Relaxed structures: CeCuOTe

In CeCuOTe, a fraction x of the Te atoms was replaced by S. Every composition used one cell of 16 atoms with 4 of these sites, and the atoms and the lattice relaxed.

CeCuOTe (P4/nmm), spin-polarized, relaxed in PBEsol (VASP):
{"group": "P4/nmm", "origin": 2, "cell": {"a": 4.031, "c": 9.216}, "sites": [["Ce", "2c", 0.25, 0.25, 0.6291], ["Cu", "2a", 0.25, 0.75, 0], ["O", "2b", 0.25, 0.75, 0.5], ["Te", "2c", 0.25, 0.25, 0.1819]]}

CeCuOTe (P4/nmm), spin-polarized, relaxed in r2SCAN (VASP):
{"group": "P4/nmm", "origin": 2, "cell": {"a": 4.118, "c": 9.393}, "sites": [["Ce", "2c", 0.25, 0.25, 0.6253], ["Cu", "2a", 0.25, 0.75, 0], ["O", "2b", 0.25, 0.75, 0.5], ["Te", "2c", 0.25, 0.25, 0.1768]]}

CeCuOS (P4/nmm), spin-polarized, relaxed in r2SCAN (VASP):
{"group": "P4/nmm", "origin": 2, "cell": {"a": 3.918, "c": 8.482}, "sites": [["Ce", "2c", 0.25, 0.25, 0.6485], ["Cu", "2a", 0.25, 0.75, 0], ["O", "2b", 0.25, 0.75, 0.5], ["S", "2c", 0.25, 0.25, 0.1634]]}
